Relaxed structures: LaCN2F

In LaCN2F, every La atom was replaced by Sc, Nd, Gd or Bi. Each began in the structure of LaCN2F, and the atoms and the lattice relaxed within its symmetry.

LaCN2F (Cmcm), relaxed in PBEsol (VASP):
{"group": "Cmcm", "cell": {"a": 3.832, "b": 8.684, "c": 7.758}, "sites": [["C", "4a", 0, 0, 0], ["F", "4c", 0, 0.4191, 0.25], ["La", "4c", 0, 0.276, 0.75], ["N", "8f", 0, 0.1334, 0.053]]}

BiCN2F (Cmcm), relaxed in r2SCAN (VASP):
{"group": "Cmcm", "cell": {"a": 3.723, "b": 9.332, "c": 7.381}, "sites": [["Bi", "4c", 0, 0.2679, 0.75], ["C", "4a", 0, 0, 0], ["F", "4c", 0, 0.3875, 0.25], ["N", "8f", 0, 0.1269, 0.0435]]}

GdCN2F (Cmcm), held on the lattice of LaCN2F, spin-polarized, relaxed in PBEsol (VASP):
{"group": "Cmcm", "cell": {"a": 3.832, "b": 8.683, "c": 7.758}, "sites": [["C", "4a", 0, 0, 0], ["F", "4c", 0, 0.4045, 0.25], ["Gd", "4c", 0, 0.2733, 0.75], ["N", "8f", 0, 0.1329, 0.0568]]}
